Computed properties of Ba4GaTaO8 (Cmmm)

The starting structure is a calculated one, made by putting other elements into a structure from the Materials Project or the Crystallography Open Database and relaxing it with the learned potential PET-OMat.

The geometry is from r2SCAN (our DFT code, 500 eV cutoff) under symmetry constraints. Values from PBEsol (our DFT code) and the machine-learned potential MACE-MPA-0 follow a separate relaxation.

Computing times, on virtual CPUs of a shared AMD EPYC server
Method | k-points | One run
r2SCAN (our DFT code) | 5×5×4 | 62 s on 1 CPU
r2SCAN (VASP) | 5×5×4 | not given
PBEsol (our DFT code) | 5×5×4 | 41 s on 1 CPU
r2SCAN+D3(BJ)-ATM (our DFT code) | 5×5×4 | 39 s on 1 CPU
r2SCAN+SOC (VASP) | 5×5×4 | not given
HISS (our DFT code) | 2×2×2 | 37 s on 1 CPU
HSE06 (our DFT code) | 2×2×2 | 36 s on 1 CPU
MACE-MPA-0 | n/a | under 1 s on 1 CPU
One run is the wall time to compute the 14-atom cell from scratch, at fixed geometry with those k-points, plus any analysis of its bands, orbitals and charges, which differs between methods. Semilocal runs correct the energies, forces and stresses of HISS (our DFT code) and HSE06 (our DFT code) for a coarse k-mesh, and a single run's time leaves them out.

data_Ba4GaTaO8
_symmetry_space_group_name_H-M 'Cmmm'
_symmetry_Int_Tables_number 65
_cell_length_a 5.76
_cell_length_b 13.254
_cell_length_c 5.75
_cell_angle_alpha 90
_cell_angle_beta 90
_cell_angle_gamma 90
loop_
_atom_site_label
_atom_site_fract_x
_atom_site_fract_y
_atom_site_fract_z
O1 0 0.1483 0
O2 0 0.3479 0.5
O3 0.2558 0 0.2557
Ga1 0 0 0
Ba1 0 0.3526 0
Ba2 0 0.144 0.5
Ta1 0 0.5 0.5

Ta has 6 O at 1.99 to 2.02 Å; Ga has 6 O at 1.97 to 2.08 Å.

Method | Formation energy (eV/atom) | Bulk modulus (GPa) | Shear modulus (GPa)
r2SCAN | −2.984 | n/a | n/a
PBEsol | −2.813 | 110 | 50
MACE-MPA-0 | −2.833 | 94 | 46

At 0 K, PBEsol finds no imaginary vibration at the zone centre.